Relaxed structures: RuRhCoAl3

In RuRhCoAl3, one Al atom in 18 (next to 6 Al, 3 Co, 2 Rh and 3 Ru) was replaced by Si, Fe or Cd. All runs used one cell of 36 atoms, in which the atoms and the lattice relaxed.

RuRhCoAl3 (P3m1), relaxed in HSE06:
{"group": "P3m1", "cell": {"a": 4.132, "c": 5.065}, "sites": [["Al", "1a", 0, 0, 0.0045], ["Al", "1b", "1/3", "2/3", 0.6608], ["Al", "1c", "2/3", "1/3", 0.336], ["Co", "1a", 0, 0, 0.5021], ["Rh", "1c", "2/3", "1/3", 0.8264], ["Ru", "1b", "1/3", "2/3", 0.1702]]}

RuRhCoAl3 (P3m1), relaxed in HISS:
{"group": "P3m1", "cell": {"a": 4.114, "c": 5.044}, "sites": [["Al", "1a", 0, 0, 0.0048], ["Al", "1b", "1/3", "2/3", 0.6604], ["Al", "1c", "2/3", "1/3", 0.3362], ["Co", "1a", 0, 0, 0.502], ["Rh", "1c", "2/3", "1/3", 0.8264], ["Ru", "1b", "1/3", "2/3", 0.1702]]}

Si substituting for Al (next to 6 Al, 3 Co, 2 Rh and 3 Ru) in RuRhCoAl3 (P3m1), 1 in 18, relaxed in r2SCAN:
{"group": "P31m", "cell": {"a": 7.167, "c": 10.151}, "sites": [["Al", "1a", 0, 0, 0.1692], ["Al", "2b", "1/3", "2/3", 0.1688], ["Al", "2b", "1/3", "2/3", 0.6683], ["Al", "3c", 0, 0.3327, 0.0017], ["Al", "3c", 0, 0.337, 0.5004], ["Al", "3c", 0, 0.6633, 0.8313], ["Al", "3c", 0, 0.6676, 0.3303], ["Co", "3c", 0, 0.3276, 0.749], ["Co", "3c", 0, 0.3336, 0.2512], ["Rh", "1a", 0, 0, 0.4169], ["Rh", "1a", 0, 0, 0.9089], ["Rh", "2b", "1/3", "2/3", 0.415], ["Rh", "2b", "1/3", "2/3", 0.9133], ["Ru", "3c", 0, 0.6671, 0.0845], ["Ru", "3c", 0, 0.674, 0.5867], ["Si", "1a", 0, 0, 0.6691]]}

Si substituting for Al (next to 6 Al, 3 Co, 2 Rh and 3 Ru) in RuRhCoAl3 (P3m1), 1 in 18, relaxed in PBEsol:
{"group": "P31m", "cell": {"a": 7.156, "c": 10.137}, "sites": [["Al", "1a", 0, 0, 0.8305], ["Al", "2b", "1/3", "2/3", 0.3314], ["Al", "2b", "1/3", "2/3", 0.8309], ["Al", "3c", 0, 0.3323, 0.6698], ["Al", "3c", 0, 0.3369, 0.1689], ["Al", "3c", 0, 0.6629, 0.4998], ["Al", "3c", 0, 0.6674, 0.9986], ["Co", "3c", 0, 0.6664, 0.7488], ["Co", "3c", 0, 0.6729, 0.2512], ["Rh", "1a", 0, 0, 0.0905], ["Rh", "1a", 0, 0, 0.5825], ["Rh", "2b", "1/3", "2/3", 0.0862], ["Rh", "2b", "1/3", "2/3", 0.5845], ["Ru", "3c", 0, 0.3259, 0.4136], ["Ru", "3c", 0, 0.333, 0.9159], ["Si", "1a", 0, 0, 0.3305]]}

Fe substituting for Al (next to 6 Al, 3 Co, 2 Rh and 3 Ru) in RuRhCoAl3 (P3m1), 1 in 18, spin-polarized, relaxed in r2SCAN (doubtful):
{"group": "P31m", "cell": {"a": 7.184, "c": 10.2}, "sites": [["Al", "1a", 0, 0, 0.8321], ["Al", "2b", "1/3", "2/3", 0.332], ["Al", "2b", "1/3", "2/3", 0.8314], ["Al", "3c", 0, 0.3327, 0.1694], ["Al", "3c", 0, 0.3334, 0.6698], ["Al", "3c", 0, 0.6665, 0.9977], ["Al", "3c", 0, 0.6673, 0.4985], ["Co", "3c", 0, 0.6664, 0.749], ["Co", "3c", 0, 0.6679, 0.2497], ["Fe", "1a", 0, 0, 0.3305], ["Rh", "1a", 0, 0, 0.0859], ["Rh", "1a", 0, 0, 0.5875], ["Rh", "2b", "1/3", "2/3", 0.0861], ["Rh", "2b", "1/3", "2/3", 0.586], ["Ru", "3c", 0, 0.3315, 0.4154], ["Ru", "3c", 0, 0.3335, 0.9148]]}

Fe substituting for Al (next to 6 Al, 3 Co, 2 Rh and 3 Ru) in RuRhCoAl3 (P3m1), 1 in 18, spin-polarized, relaxed in PBEsol:
{"group": "P31m", "cell": {"a": 7.16, "c": 10.159}, "sites": [["Al", "1a", 0, 0, 0.1685], ["Al", "2b", "1/3", "2/3", 0.1693], ["Al", "2b", "1/3", "2/3", 0.6688], ["Al", "3c", 0, 0.3324, 0.5013], ["Al", "3c", 0, 0.3331, 0.0017], ["Al", "3c", 0, 0.6667, 0.3301], ["Al", "3c", 0, 0.6678, 0.8302], ["Co", "3c", 0, 0.3307, 0.7494], ["Co", "3c", 0, 0.3336, 0.251], ["Fe", "1a", 0, 0, 0.6693], ["Rh", "1a", 0, 0, 0.4138], ["Rh", "1a", 0, 0, 0.914], ["Rh", "2b", "1/3", "2/3", 0.4151], ["Rh", "2b", "1/3", "2/3", 0.9142], ["Ru", "3c", 0, 0.6662, 0.0846], ["Ru", "3c", 0, 0.6693, 0.5851]]}

Cd substituting for Al (next to 6 Al, 3 Co, 2 Rh and 3 Ru) in RuRhCoAl3 (P3m1), 1 in 18, relaxed in r2SCAN:
{"group": "P31m", "cell": {"a": 7.212, "c": 10.228}, "sites": [["Al", "1a", 0, 0, 0.1682], ["Al", "2b", "1/3", "2/3", 0.1683], ["Al", "2b", "1/3", "2/3", 0.6687], ["Al", "3c", 0, 0.3316, 0.4998], ["Al", "3c", 0, 0.3341, 0.0027], ["Al", "3c", 0, 0.6654, 0.3295], ["Al", "3c", 0, 0.6662, 0.8313], ["Cd", "1a", 0, 0, 0.6703], ["Co", "3c", 0, 0.3333, 0.2501], ["Co", "3c", 0, 0.3407, 0.7536], ["Rh", "1a", 0, 0, 0.4076], ["Rh", "1a", 0, 0, 0.9232], ["Rh", "2b", "1/3", "2/3", 0.4117], ["Rh", "2b", "1/3", "2/3", 0.9149], ["Ru", "3c", 0, 0.6576, 0.5819], ["Ru", "3c", 0, 0.6658, 0.0856]]}

Cd substituting for Al (next to 6 Al, 3 Co, 2 Rh and 3 Ru) in RuRhCoAl3 (P3m1), 1 in 18, relaxed in PBEsol:
{"group": "P31m", "cell": {"a": 7.198, "c": 10.208}, "sites": [["Al", "1a", 0, 0, 0.1686], ["Al", "2b", "1/3", "2/3", 0.1687], ["Al", "2b", "1/3", "2/3", 0.669], ["Al", "3c", 0, 0.331, 0.4998], ["Al", "3c", 0, 0.3343, 0.0025], ["Al", "3c", 0, 0.6653, 0.3293], ["Al", "3c", 0, 0.6669, 0.8309], ["Cd", "1a", 0, 0, 0.6706], ["Co", "3c", 0, 0.3333, 0.2501], ["Co", "3c", 0, 0.3406, 0.7534], ["Rh", "1a", 0, 0, 0.4082], ["Rh", "1a", 0, 0, 0.9237], ["Rh", "2b", "1/3", "2/3", 0.4125], ["Rh", "2b", "1/3", "2/3", 0.9153], ["Ru", "3c", 0, 0.6578, 0.5816], ["Ru", "3c", 0, 0.6658, 0.0851]]}

Cd substituting for Al (next to 6 Al, 3 Co, 2 Rh and 3 Ru) in RuRhCoAl3 (P3m1), 1 in 18, relaxed in HSE06:
{"group": "P31m", "cell": {"a": 7.189, "c": 10.196}, "sites": [["Al", "1a", 0, 0, 0.8324], ["Al", "2b", "1/3", "2/3", 0.3319], ["Al", "2b", "1/3", "2/3", 0.8324], ["Al", "3c", 0, 0.3333, 0.1687], ["Al", "3c", 0, 0.3346, 0.6703], ["Al", "3c", 0, 0.6659, 0.9967], ["Al", "3c", 0, 0.6687, 0.4993], ["Cd", "1a", 0, 0, 0.3303], ["Co", "3c", 0, 0.6585, 0.246], ["Co", "3c", 0, 0.6668, 0.7499], ["Rh", "1a", 0, 0, 0.0768], ["Rh", "1a", 0, 0, 0.5933], ["Rh", "2b", "1/3", "2/3", 0.0858], ["Rh", "2b", "1/3", "2/3", 0.5892], ["Ru", "3c", 0, 0.3343, 0.914], ["Ru", "3c", 0, 0.3434, 0.4178]]}

Cd substituting for Al (next to 6 Al, 3 Co, 2 Rh and 3 Ru) in RuRhCoAl3 (P3m1), 1 in 18, relaxed in HISS:
{"group": "P31m", "cell": {"a": 7.158, "c": 10.152}, "sites": [["Al", "1a", 0, 0, 0.8322], ["Al", "2b", "1/3", "2/3", 0.3318], ["Al", "2b", "1/3", "2/3", 0.8323], ["Al", "3c", 0, 0.3334, 0.1689], ["Al", "3c", 0, 0.3346, 0.6706], ["Al", "3c", 0, 0.6659, 0.9966], ["Al", "3c", 0, 0.6685, 0.4992], ["Cd", "1a", 0, 0, 0.3302], ["Co", "3c", 0, 0.6584, 0.2462], ["Co", "3c", 0, 0.6667, 0.75], ["Rh", "1a", 0, 0, 0.0768], ["Rh", "1a", 0, 0, 0.5932], ["Rh", "2b", "1/3", "2/3", 0.0857], ["Rh", "2b", "1/3", "2/3", 0.5891], ["Ru", "3c", 0, 0.3343, 0.9141], ["Ru", "3c", 0, 0.3433, 0.4179]]}
